Relaxed structures: Cs2NaFeF6

In Cs2NaFeF6, every Fe atom was replaced by Al, Sc or Bi. Each began in the structure of Cs2NaFeF6, and the atoms and the lattice relaxed within its symmetry.

Cs2NaFeF6 (Fm-3m), spin-polarized, relaxed in LDA (VASP):
{"group": "Fm-3m", "cell": {"a": 8.481}, "sites": [["Cs", "8c", 0.25, 0.25, 0.25], ["F", "24e", 0, 0, 0.2285], ["Fe", "4a", 0, 0, 0], ["Na", "4b", 0, 0, 0.5]]}

Cs2NaFeF6 (Fm-3m), spin-polarized, relaxed in optB88-vdW (SIESTA):
{"group": "Fm-3m", "cell": {"a": 8.721}, "sites": [["Cs", "8c", 0.25, 0.25, 0.25], ["F", "24e", 0, 0, 0.2272], ["Fe", "4a", 0, 0, 0], ["Na", "4b", 0, 0, 0.5]]}

Cs2NaAlF6 (Fm-3m), relaxed in LDA (VASP):
{"group": "Fm-3m", "cell": {"a": 8.379}, "sites": [["Al", "4a", 0, 0, 0], ["Cs", "8c", 0.25, 0.25, 0.25], ["F", "24e", 0, 0, 0.2177], ["Na", "4b", 0, 0, 0.5]]}

Cs2NaScF6 (Fm-3m), relaxed in LDA (VASP):
{"group": "Fm-3m", "cell": {"a": 8.587}, "sites": [["Cs", "8c", 0.25, 0.25, 0.25], ["F", "24e", 0, 0, 0.2337], ["Na", "4b", 0, 0, 0.5], ["Sc", "4a", 0, 0, 0]]}

Cs2NaScF6 (Fm-3m), relaxed in r2SCAN (VASP):
{"group": "Fm-3m", "cell": {"a": 8.819}, "sites": [["Cs", "8c", 0.25, 0.25, 0.25], ["F", "24e", 0, 0, 0.2313], ["Na", "4b", 0, 0, 0.5], ["Sc", "4a", 0, 0, 0]]}

Cs2NaBiF6 (Fm-3m), relaxed in LDA (VASP):
{"group": "Fm-3m", "cell": {"a": 8.926}, "sites": [["Bi", "4a", 0, 0, 0], ["Cs", "8c", 0.25, 0.25, 0.25], ["F", "24e", 0, 0, 0.2509], ["Na", "4b", 0, 0, 0.5]]}

Cs2NaBiF6 (Fm-3m), relaxed in optB88-vdW (SIESTA):
{"group": "Fm-3m", "cell": {"a": 9.181}, "sites": [["Bi", "4a", 0, 0, 0], ["Cs", "8c", 0.25, 0.25, 0.25], ["F", "24e", 0, 0, 0.25], ["Na", "4b", 0, 0, 0.5]]}

Cs2NaAlF6 (Fm-3m), held on the lattice of Cs2NaFeF6, relaxed in LDA (VASP):
{"group": "Fm-3m", "cell": {"a": 8.481}, "sites": [["Al", "4a", 0, 0, 0], ["Cs", "8c", 0.25, 0.25, 0.25], ["F", "24e", 0, 0, 0.2158], ["Na", "4b", 0, 0, 0.5]]}

Cs2NaAlF6 (Fm-3m), held on the lattice of Cs2NaFeF6, relaxed in r2SCAN (VASP):
{"group": "Fm-3m", "cell": {"a": 8.697}, "sites": [["Al", "4a", 0, 0, 0], ["Cs", "8c", 0.25, 0.25, 0.25], ["F", "24e", 0, 0, 0.2118], ["Na", "4b", 0, 0, 0.5]]}
